Computed properties of Ca2AsF (Pmmn)

This crystal was built from Ca2PF (Pmmn) by replacing P by As.

r2SCAN: meta-GGA DFT, gave the structure
HSE06: hybrid DFT, at the r2SCAN geometry
PBEsol: plane-wave DFT, relaxed for itself
SevenNet-l3i5: machine-learned potential, relaxed for itself

Computing times, on virtual CPUs of a shared AMD EPYC server
Method | k-points | One run
r2SCAN | 7×6×3 | 42 s on 1 CPU
PBEsol | 7×6×3 | 20 s on 1 CPU
r2SCAN+D4 | 7×6×3 | 18 s on 1 CPU
HSE06 | 4×3×2 | 45 s on 1 CPU
SevenNet-l3i5 | n/a | 1.1 s on 1 CPU
One run is the wall time to compute the 8-atom cell from scratch, at fixed geometry with those k-points, plus any analysis of its bands, orbitals and charges, which differs between methods.

The crystal is orthorhombic (Pmmn). Its primitive cell in POSCAR format:
Ca2AsF
1.0
-3.9752 0 0
0 -4.3308 0
0 0 10.3503
F As Ca
2 2 4
Direct
0 0 0.4722
0.5 0.5 0.5278
0 0 0.8202
0.5 0.5 0.1798
0 0 0.1121
0.5 0.5 0.8879
0 0.5 0.3904
0.5 0 0.6096

Property | Method and value
Band gap (eV) | r2SCAN gives 1.42, HSE06 gives 1.76, PBEsol gives 0.95
Formation energy (eV/atom) | r2SCAN gives −2.428, PBEsol gives −2.193, SevenNet-l3i5 gives −2.185
Volume per atom (Å³) | r2SCAN gives 22.27, PBEsol gives 21.80, SevenNet-l3i5 gives 23.03
Mean static permittivity | r2SCAN gives 13.2
Bulk modulus (GPa) | PBEsol gives 55, SevenNet-l3i5 gives 48
Harmonic-mean electron mass (m_e) | r2SCAN gives 0.323, PBEsol gives 0.268
Harmonic-mean hole mass (m_e) | r2SCAN gives 0.37, PBEsol gives 0.30
Mean electronic permittivity | r2SCAN gives 5.84
Shear modulus (GPa) | PBEsol gives 31, SevenNet-l3i5 gives 27
Debye temperature from elasticity (K) | PBEsol gives 364, SevenNet-l3i5 gives 342

In r2SCAN the gap is nearly direct; the valence edge is mainly As p; the conduction edge is mainly Ca d.

At 0 K, r2SCAN finds no imaginary vibration at the zone centre.